Relaxed structures: MgZnO2

The amount of N in MgZnO2 was varied, by putting it in place of one O atom (site 5 of 6) in cells of 36, 24 and 12 atoms. In each cell the atoms and the lattice relaxed.

MgZnO2 (Cm), relaxed in PBE (VASP):
{"group": "Cm", "cell": {"a": 11.916, "b": 3.302, "c": 7.717, "beta": 104.03}, "sites": [["Mg", "2a", 0.0539, 0, 0.6125], ["Mg", "2a", 0.2747, 0.5, 0.554], ["Mg", "2a", 0.4437, 0, 0.8911], ["O", "2a", 0.0172, 0.5, 0.1505], ["O", "2a", 0.0695, 0.5, 0.7593], ["O", "2a", 0.1822, 0, 0.4883], ["O", "2a", 0.2395, 0, 0.0928], ["O", "2a", 0.3523, 0.5, 0.8138], ["O", "2a", 0.4037, 0.5, 0.4314], ["Zn", "2a", 0.1123, 0, 0.2255], ["Zn", "2a", 0.2219, 0.5, 0.94], ["Zn", "2a", 0.3897, 0, 0.2802]]}

N substituting for O (site 5 of 6) in MgZnO2 (Cm), 5.56% N, spin-polarized, relaxed in PBE (VASP):
36
Lattice="-1.8987 0 7.5203 -5.9213 -4.9824 -0.0389 5.9213 -4.9824 0.0389" pbc="T T T"
Zn -2.735 -4.982 0.43
Zn 3.173 -6.67 0.469
Zn 3.173 -3.295 0.469
Mg 0.459 -8.307 0.814
Mg 0.49 -4.982 0.819
Mg 0.459 -1.658 0.814
O 1.386 -6.664 1.412
O -4.537 -4.982 1.379
O 1.386 -3.301 1.412
O -1.285 -8.287 1.803
O -1.267 -4.982 1.794
O -1.285 -1.678 1.803
Mg -1.354 -6.629 2.904
Mg 4.557 -4.982 2.88
Mg -1.354 -3.336 2.904
Mg -4.106 -4.982 3.329
Mg 1.841 -6.72 3.352
Mg 1.841 -3.245 3.352
O -3.11 -6.599 3.839
O -3.11 -3.366 3.839
N 2.748 -4.982 3.956
O -5.894 -4.982 4.229
O 0.076 -6.651 4.29
O 0.076 -3.313 4.29
Zn -0.079 -8.314 5.42
Zn -0.028 -4.982 5.415
Zn -0.079 -1.651 5.42
Zn -2.785 -6.639 5.814
Zn -2.785 -3.326 5.814
Zn 3.066 -4.982 5.857
O -1.826 -8.303 6.403
O -1.798 -4.982 6.389
O -1.826 -1.662 6.403
O -4.565 -6.632 6.797
O -4.565 -3.333 6.797
O 1.335 -4.982 6.909

N substituting for O (site 5 of 6) in MgZnO2 (Cm), 8.33% N, spin-polarized, relaxed in PBE (VASP):
24
Lattice="-5.9443 1.6154 -0.0821 0.0448 6.6218 -0.0384 1.8447 -3.2544 -7.4922" pbc="T T T"
Zn -0.894 -1.602 -7.074
Zn -0.868 1.695 -7.119
Mg -3.595 3.34 -6.802
Mg -3.623 0.022 -6.749
O -2.679 1.688 -6.197
O -2.66 4.981 -6.196
O 0.56 -1.577 -5.679
O 0.597 1.732 -5.742
Mg 0.553 0.106 -4.615
Mg 0.502 3.379 -4.627
Mg -2.204 1.7 -4.278
Mg -2.281 4.936 -4.236
O -1.254 3.329 -3.71
N -1.29 -0.024 -3.622
O -3.953 1.633 -3.315
O -4.034 4.92 -3.315
Zn -4.099 3.279 -2.156
Zn -4.029 6.598 -2.205
Zn -0.888 -0.048 -1.732
Zn -0.872 3.294 -1.741
O 0.14 4.939 -1.155
O 0.084 1.64 -1.11
O -2.653 3.29 -0.752
O -2.623 6.611 -0.751

N substituting for O (site 5 of 6) in MgZnO2 (Cm), 16.7% N, spin-polarized, relaxed in PBE (VASP):
12
Lattice="0 -3.2899 0 -5.9412 1.645 -0.0611 1.8777 0 -7.6431" pbc="T T T"
Zn -0.863 -1.645 -7.213
Mg -3.585 0 -6.888
O -2.665 -1.645 -6.266
O 0.607 -1.645 -5.843
Mg 0.538 0 -4.736
Mg -2.267 -1.645 -4.329
N -1.242 0 -3.641
O -4.012 -1.645 -3.36
Zn -4.099 0 -2.179
Zn -0.91 0 -1.742
O 0.1 -1.645 -1.109
O -2.689 0 -0.719
